Relaxed structures: GaScO3

In GaScO3, every Ga atom was replaced by In, Lu or Bi. Each began in the structure of GaScO3, and the atoms and the lattice relaxed within its symmetry.

GaScO3 (R3m), unstable to distortion according to a learned potential, relaxed in LAK (VASP):
{"group": "R3m", "cell": {"a": 3.333, "c": 18.597}, "sites": [["Ga", "3a", 0, 0, 0.807], ["O", "3a", 0, 0, 0.1893], ["O", "3a", 0, 0, 0.4224], ["O", "3a", 0, 0, 0.9716], ["Sc", "3a", 0, 0, 0.3067]]}

InScO3 (R3m), relaxed in r2SCAN (VASP):
{"group": "R3m", "cell": {"a": 3.437, "c": 18.938}, "sites": [["In", "3a", 0, 0, 0.8075], ["O", "3a", 0, 0, 0.1937], ["O", "3a", 0, 0, 0.4182], ["O", "3a", 0, 0, 0.9711], ["Sc", "3a", 0, 0, 0.3065]]}

InScO3 (R3m), relaxed in LAK (VASP):
{"group": "R3m", "cell": {"a": 3.466, "c": 19.076}, "sites": [["In", "3a", 0, 0, 0.1926], ["O", "3a", 0, 0, 0.0288], ["O", "3a", 0, 0, 0.5819], ["O", "3a", 0, 0, 0.8062], ["Sc", "3a", 0, 0, 0.6936]]}

LuScO3 (R3m), relaxed in r2SCAN (VASP):
{"group": "R3m", "cell": {"a": 3.507, "c": 18.628}, "sites": [["Lu", "3a", 0, 0, 0.8123], ["O", "3a", 0, 0, 0.1941], ["O", "3a", 0, 0, 0.4179], ["O", "3a", 0, 0, 0.9654], ["Sc", "3a", 0, 0, 0.3073]]}

LuScO3 (R3m), relaxed in PBEsol (VASP):
{"group": "R3m", "cell": {"a": 3.489, "c": 18.513}, "sites": [["Lu", "3a", 0, 0, 0.8125], ["O", "3a", 0, 0, 0.194], ["O", "3a", 0, 0, 0.4179], ["O", "3a", 0, 0, 0.9651], ["Sc", "3a", 0, 0, 0.3074]]}

LuScO3 (R3m), relaxed in LAK (VASP):
{"group": "R3m", "cell": {"a": 3.527, "c": 18.854}, "sites": [["Lu", "3a", 0, 0, 0.1889], ["O", "3a", 0, 0, 0.0332], ["O", "3a", 0, 0, 0.5822], ["O", "3a", 0, 0, 0.8057], ["Sc", "3a", 0, 0, 0.693]]}

BiScO3 (R3m), relaxed in r2SCAN (VASP):
{"group": "R3m", "cell": {"a": 3.612, "c": 19.542}, "sites": [["Bi", "3a", 0, 0, 0.8093], ["O", "3a", 0, 0, 0.1991], ["O", "3a", 0, 0, 0.4128], ["O", "3a", 0, 0, 0.9692], ["Sc", "3a", 0, 0, 0.3067]]}

BiScO3 (R3m), relaxed in PBEsol (VASP):
{"group": "R3m", "cell": {"a": 3.592, "c": 19.496}, "sites": [["Bi", "3a", 0, 0, 0.8094], ["O", "3a", 0, 0, 0.1994], ["O", "3a", 0, 0, 0.4125], ["O", "3a", 0, 0, 0.969], ["Sc", "3a", 0, 0, 0.3067]]}

BiScO3 (R3m), relaxed in LAK (VASP):
{"group": "R3m", "cell": {"a": 3.647, "c": 19.639}, "sites": [["Bi", "3a", 0, 0, 0.8093], ["O", "3a", 0, 0, 0.1988], ["O", "3a", 0, 0, 0.413], ["O", "3a", 0, 0, 0.9691], ["Sc", "3a", 0, 0, 0.3068]]}

LuScO3 (R3m), held on the lattice of GaScO3, relaxed in r2SCAN (VASP):
{"group": "R3m", "cell": {"a": 3.306, "c": 18.461}, "sites": [["Lu", "3a", 0, 0, 0.8111], ["O", "3a", 0, 0, 0.1961], ["O", "3a", 0, 0, 0.4166], ["O", "3a", 0, 0, 0.9652], ["Sc", "3a", 0, 0, 0.308]]}

LuScO3 (R3m), held on the lattice of GaScO3, relaxed in PBEsol (VASP):
{"group": "R3m", "cell": {"a": 3.3, "c": 18.399}, "sites": [["Lu", "3a", 0, 0, 0.8114], ["O", "3a", 0, 0, 0.196], ["O", "3a", 0, 0, 0.4167], ["O", "3a", 0, 0, 0.9648], ["Sc", "3a", 0, 0, 0.3081]]}

LuScO3 (R3m), held on the lattice of GaScO3, relaxed in LAK (VASP):
{"group": "R3m", "cell": {"a": 3.332, "c": 18.595}, "sites": [["Lu", "3a", 0, 0, 0.1896], ["O", "3a", 0, 0, 0.0338], ["O", "3a", 0, 0, 0.5834], ["O", "3a", 0, 0, 0.804], ["Sc", "3a", 0, 0, 0.6922]]}
